Relaxed structures: LaGaSe2

Hydrostatic pressure was applied to LaGaSe2. The atoms and the lattice relaxed at each pressure.

LaGaSe2 (P21), relaxed in AM05 (VASP):
{"group": "P2_1", "cell": {"a": 4.062, "b": 6.846, "c": 7.213, "beta": 106.11}, "sites": [["Ga", "2a", 0.1772, 0.5538, 0.2735], ["La", "2a", 0.0946, 0.0008, 0.1876], ["Se", "2a", 0.268, 0.3098, 0.5404], ["Se", "2a", 0.4578, 0.8167, 0.9139]]}

LaGaSe2 (P21), relaxed in HISS+SOC (our DFT code):
{"group": "P2_1", "cell": {"a": 4.167, "b": 6.88, "c": 7.258, "beta": 105.72}, "sites": [["Ga", "2a", 0.2426, 0.5531, 0.276], ["La", "2a", 0.0942, 0.9962, 0.1864], ["Se", "2a", 0.2692, 0.3179, 0.5379], ["Se", "2a", 0.4615, 0.8139, 0.9103]]}

LaGaSe2 (P21), relaxed in optB88-vdW (SIESTA):
{"group": "P2_1", "cell": {"a": 4.133, "b": 7.054, "c": 7.415, "beta": 106.09}, "sites": [["Ga", "2a", 0.1494, 0.5563, 0.2755], ["La", "2a", 0.0944, 0.999, 0.1884], ["Se", "2a", 0.2702, 0.3141, 0.5417], ["Se", "2a", 0.4569, 0.8116, 0.9131]]}

LaGaSe2 (P21), at 1 GPa, relaxed in PBEsol (our DFT code):
{"group": "P2_1", "cell": {"a": 4.03, "b": 6.8, "c": 7.165, "beta": 106.26}, "sites": [["Ga", "2a", 0.1576, 0.5541, 0.2731], ["La", "2a", 0.095, 0.0017, 0.1887], ["Se", "2a", 0.2678, 0.3066, 0.54], ["Se", "2a", 0.4564, 0.8186, 0.9126]]}

LaGaSe2 (P21), at 1 GPa, relaxed in AM05 (VASP):
{"group": "P2_1", "cell": {"a": 4.035, "b": 6.811, "c": 7.178, "beta": 106.23}, "sites": [["Ga", "2a", 0.1575, 0.5537, 0.273], ["La", "2a", 0.0947, 0.0014, 0.1882], ["Se", "2a", 0.2684, 0.3077, 0.5403], ["Se", "2a", 0.4567, 0.8182, 0.9132]]}

LaGaSe2 (P21), at 1 GPa, relaxed in r2SCAN (VASP):
{"group": "P2_1", "cell": {"a": 4.157, "b": 6.853, "c": 7.24, "beta": 105.95}, "sites": [["Ga", "2a", 0.2422, 0.5544, 0.2755], ["La", "2a", 0.0947, 0.9977, 0.1868], ["Se", "2a", 0.2662, 0.3143, 0.5383], ["Se", "2a", 0.4594, 0.8146, 0.9105]]}

LaGaSe2 (P21), at 1 GPa, relaxed in HSE06 (our DFT code):
{"group": "P2_1", "cell": {"a": 4.119, "b": 6.866, "c": 7.236, "beta": 105.9}, "sites": [["Ga", "2a", 0.222, 0.5541, 0.2752], ["La", "2a", 0.0947, 0.998, 0.1866], ["Se", "2a", 0.2663, 0.3138, 0.5386], ["Se", "2a", 0.4588, 0.8151, 0.9111]]}

LaGaSe2 (P21), at 1 GPa, relaxed in HISS+SOC (our DFT code):
{"group": "P2_1", "cell": {"a": 4.146, "b": 6.841, "c": 7.218, "beta": 105.86}, "sites": [["Ga", "2a", 0.241, 0.5535, 0.2759], ["La", "2a", 0.0944, 0.9968, 0.1865], ["Se", "2a", 0.267, 0.3159, 0.5374], ["Se", "2a", 0.46, 0.8148, 0.9097]]}

LaGaSe2 (P21), at 1 GPa, relaxed in optB88-vdW (SIESTA):
{"group": "P2_1", "cell": {"a": 4.113, "b": 7.006, "c": 7.36, "beta": 106.09}, "sites": [["Ga", "2a", 0.1602, 0.557, 0.2745], ["La", "2a", 0.0952, 0.9994, 0.1891], ["Se", "2a", 0.2679, 0.3116, 0.5404], ["Se", "2a", 0.4571, 0.8129, 0.9129]]}

LaGaSe2 (P21), at 2 GPa, relaxed in PBEsol (GPAW):
{"group": "P2_1", "cell": {"a": 4.006, "b": 6.769, "c": 7.13, "beta": 106.29}, "sites": [["Ga", "2a", 0.1518, 0.5555, 0.2721], ["La", "2a", 0.0951, 0.0019, 0.1889], ["Se", "2a", 0.2678, 0.3038, 0.5404], ["Se", "2a", 0.4556, 0.8197, 0.9116]]}

LaGaSe2 (P21), at 2 GPa, relaxed in AM05 (VASP):
{"group": "P2_1", "cell": {"a": 4.016, "b": 6.775, "c": 7.139, "beta": 106.27}, "sites": [["Ga", "2a", 0.1566, 0.5541, 0.2727], ["La", "2a", 0.0949, 0.0018, 0.1884], ["Se", "2a", 0.2679, 0.3062, 0.5401], ["Se", "2a", 0.4563, 0.819, 0.9126]]}

LaGaSe2 (P21), at 2 GPa, relaxed in r2SCAN (VASP):
{"group": "P2_1", "cell": {"a": 4.129, "b": 6.821, "c": 7.206, "beta": 106.06}, "sites": [["Ga", "2a", 0.2341, 0.5545, 0.2757], ["La", "2a", 0.0948, 0.9983, 0.1869], ["Se", "2a", 0.2649, 0.3123, 0.5382], ["Se", "2a", 0.458, 0.8158, 0.9097]]}

LaGaSe2 (P21), at 2 GPa, relaxed in HSE06 (our DFT code):
{"group": "P2_1", "cell": {"a": 4.095, "b": 6.83, "c": 7.2, "beta": 106.02}, "sites": [["Ga", "2a", 0.2168, 0.5543, 0.2749], ["La", "2a", 0.0951, 0.9986, 0.1869], ["Se", "2a", 0.2647, 0.3119, 0.5383], ["Se", "2a", 0.4575, 0.8162, 0.9105]]}

LaGaSe2 (P21), at 2 GPa, relaxed in HISS+SOC (our DFT code):
{"group": "P2_1", "cell": {"a": 4.121, "b": 6.811, "c": 7.184, "beta": 105.96}, "sites": [["Ga", "2a", 0.2381, 0.5538, 0.2758], ["La", "2a", 0.0947, 0.9974, 0.1866], ["Se", "2a", 0.265, 0.3141, 0.5371], ["Se", "2a", 0.4588, 0.8157, 0.9093]]}

LaGaSe2 (P21), at 2 GPa, relaxed in optB88-vdW (SIESTA):
{"group": "P2_1", "cell": {"a": 4.094, "b": 6.963, "c": 7.319, "beta": 106.22}, "sites": [["Ga", "2a", 0.1406, 0.557, 0.2738], ["La", "2a", 0.0949, 0.9999, 0.1895], ["Se", "2a", 0.2695, 0.3098, 0.54], ["Se", "2a", 0.456, 0.8143, 0.912]]}

LaGaSe2 (P21), at 4 GPa, relaxed in PBEsol (our DFT code):
{"group": "P2_1", "cell": {"a": 3.977, "b": 6.708, "c": 7.063, "beta": 106.35}, "sites": [["Ga", "2a", 0.136, 0.555, 0.2724], ["La", "2a", 0.0946, 0.0024, 0.1891], ["Se", "2a", 0.2699, 0.3029, 0.5398], ["Se", "2a", 0.4555, 0.8207, 0.9109]]}

LaGaSe2 (P21), at 4 GPa, relaxed in AM05 (VASP):
{"group": "P2_1", "cell": {"a": 3.979, "b": 6.713, "c": 7.071, "beta": 106.34}, "sites": [["Ga", "2a", 0.1361, 0.5547, 0.2721], ["La", "2a", 0.0945, 0.0023, 0.1888], ["Se", "2a", 0.2699, 0.3035, 0.54], ["Se", "2a", 0.4557, 0.8205, 0.9114]]}
